Crystal record: DyCoSi (Pnma)

The starting structure is Materials Project mp-19767.

VASP relaxed the atoms and the lattice in PBE, with PBE PAW potentials (Si, Co, Dy_3), a 520 eV cutoff, Gaussian smearing of 0.1 eV and 4×6×4 k-points along the computed cell's own vectors. The spins are collinear and spin–orbit coupling is left out, so no moment has an orbital part. An atom's moment is the part within a sphere round it, so the atoms' moments needn't add up to the cell's.

Computing times, on virtual CPUs of a shared Intel Xeon server
Method | k-points | Work | Runs | Total CPU time
PBE (VASP) | 4×6×4 | 1 cell of 12 atoms, relaxed | 7 | 3 h
A total includes any relaxation, mostly from another method's geometry, and further runs for band edges, spin states, other properties or references, whose cells and meshes can differ.

The 4f electrons of Dy are frozen in the core, as in Dy³⁺, so no computed moment includes theirs. By Hund's rules the free ion has 10 μB, from spin and orbit together, and a crystal's field can lower that. The PBE formation energy is against the pure elements, each relaxed by the same method, and has no fitted corrections. In a test on known compounds, such values lay typically 0.05 eV per atom from measured enthalpies, and over 0.18 in one case of ten. It doesn't show whether the crystal is stable against other compounds.

Net spin moment of the 12-atom cell, without the 4f electrons of Dy: PBE gives 0.00 μB
Formation energy: PBE gives −0.726 eV/atom
Volume: PBE gives 16.53 Å³ per atom

In PBE the state given has no atom with a moment of 0.1 μB or more, and no gap or one of under 0.1 eV. Its spins started with sizes of 2.5 μB on Co. The crystal was first relaxed from a start with parallel spins, and two other patterns of signs were then tried at that geometry. Both ended with much the same moments as the first. An order that wasn't tried may lie lower. The relaxation kept the symmetry of the atoms and their starting spins. Any distortions of under 0.02 Å were then averaged out.

The crystal is orthorhombic, Pnma (No. 62), with a = 6.917 Å, b = 4.191 Å, c = 6.842 Å. These and the sites are of the conventional cell, and the computed one has 12 atoms.

Element | Site | Position | Spin moment in PBE, without the 4f electrons of Dy (μB)
Si | 4c | 0.1938, 1/4, 0.6076 | 0.00
Co | 4c | 0.1439, 3/4, 0.4337 | 0.00
Dy | 4c | 0.0195, 1/4, 0.1862 | 0.00

The measured lattice constant a is 6.866 Å (Ijjaali et al., 1999), while PBE gives 6.917 Å. The measured lattice constant b is 4.158 Å (Ijjaali et al., 1999), while PBE gives 4.191 Å. The measured lattice constant c is 7.086 Å (Ijjaali et al., 1999), while PBE gives 6.842 Å.